Relaxed structures: AlBNP

In AlBNP, every P atom was replaced by As or Sb. Each began in the structure of AlBNP, and the atoms and the lattice relaxed within its symmetry.

AlBNP (R3m), unstable to distortion according to a learned potential, relaxed in r2SCAN (VASP):
{"group": "R3m", "cell": {"a": 3.152, "c": 31.907}, "sites": [["Al", "3a", 0, 0, 0.7392], ["Al", "3a", 0, 0, 0.9948], ["B", "3a", 0, 0, 0.2543], ["B", "3a", 0, 0, 0.5066], ["N", "3a", 0, 0, 0.6807], ["N", "3a", 0, 0, 0.9358], ["P", "3a", 0, 0, 0.1934], ["P", "3a", 0, 0, 0.4452]]}

AlBNP (R3m), unstable to distortion according to a learned potential, relaxed in PBEsol (VASP):
{"group": "R3m", "cell": {"a": 3.088, "c": 32.478}, "sites": [["Al", "3a", 0, 0, 0.7374], ["Al", "3a", 0, 0, 0.994], ["B", "3a", 0, 0, 0.2546], ["B", "3a", 0, 0, 0.5074], ["N", "3a", 0, 0, 0.6796], ["N", "3a", 0, 0, 0.9354], ["P", "3a", 0, 0, 0.1944], ["P", "3a", 0, 0, 0.4471]]}

AlBNAs (R3m), unstable to distortion according to a learned potential, relaxed in r2SCAN (VASP):
{"group": "R3m", "cell": {"a": 2.989, "c": 40.07}, "sites": [["Al", "3a", 0, 0, 0.0155], ["Al", "3a", 0, 0, 0.2854], ["As", "3a", 0, 0, 0.5336], ["As", "3a", 0, 0, 0.7939], ["B", "3a", 0, 0, 0.4829], ["B", "3a", 0, 0, 0.7418], ["N", "3a", 0, 0, 0.0635], ["N", "3a", 0, 0, 0.3335]]}

AlBNAs (R3m), unstable to distortion according to a learned potential, relaxed in PBEsol (VASP):
{"group": "R3m", "cell": {"a": 2.977, "c": 39.228}, "sites": [["Al", "3a", 0, 0, 0.0141], ["Al", "3a", 0, 0, 0.2822], ["As", "3a", 0, 0, 0.5369], ["As", "3a", 0, 0, 0.795], ["B", "3a", 0, 0, 0.485], ["B", "3a", 0, 0, 0.7416], ["N", "3a", 0, 0, 0.0635], ["N", "3a", 0, 0, 0.3316]]}

AlBNSb (R3m), unstable to distortion according to a learned potential, relaxed in r2SCAN (VASP):
{"group": "R3m", "cell": {"a": 3.136, "c": 42.09}, "sites": [["Al", "3a", 0, 0, 0.014], ["Al", "3a", 0, 0, 0.2884], ["B", "3a", 0, 0, 0.4853], ["B", "3a", 0, 0, 0.7374], ["N", "3a", 0, 0, 0.0599], ["N", "3a", 0, 0, 0.3345], ["Sb", "3a", 0, 0, 0.5381], ["Sb", "3a", 0, 0, 0.7923]]}

AlBNSb (R3m), unstable to distortion according to a learned potential, relaxed in PBEsol (VASP):
{"group": "R3m", "cell": {"a": 3.115, "c": 41.161}, "sites": [["Al", "3a", 0, 0, 0.7148], ["Al", "3a", 0, 0, 0.9875], ["B", "3a", 0, 0, 0.2632], ["B", "3a", 0, 0, 0.5121], ["N", "3a", 0, 0, 0.6673], ["N", "3a", 0, 0, 0.9402], ["Sb", "3a", 0, 0, 0.2068], ["Sb", "3a", 0, 0, 0.458]]}

AlBNAs (R3m), held on the lattice of AlBNP, relaxed in r2SCAN (VASP):
{"group": "R3m", "cell": {"a": 3.152, "c": 31.904}, "sites": [["Al", "3a", 0, 0, 0.0051], ["Al", "3a", 0, 0, 0.2651], ["As", "3a", 0, 0, 0.5552], ["As", "3a", 0, 0, 0.8046], ["B", "3a", 0, 0, 0.4929], ["B", "3a", 0, 0, 0.7421], ["N", "3a", 0, 0, 0.0629], ["N", "3a", 0, 0, 0.3221]]}

AlBNAs (R3m), held on the lattice of AlBNP, relaxed in PBEsol (VASP):
{"group": "R3m", "cell": {"a": 3.088, "c": 32.479}, "sites": [["Al", "3a", 0, 0, 0.7325], ["Al", "3a", 0, 0, 0.9939], ["As", "3a", 0, 0, 0.197], ["As", "3a", 0, 0, 0.4472], ["B", "3a", 0, 0, 0.2584], ["B", "3a", 0, 0, 0.5081], ["N", "3a", 0, 0, 0.6761], ["N", "3a", 0, 0, 0.9367]]}
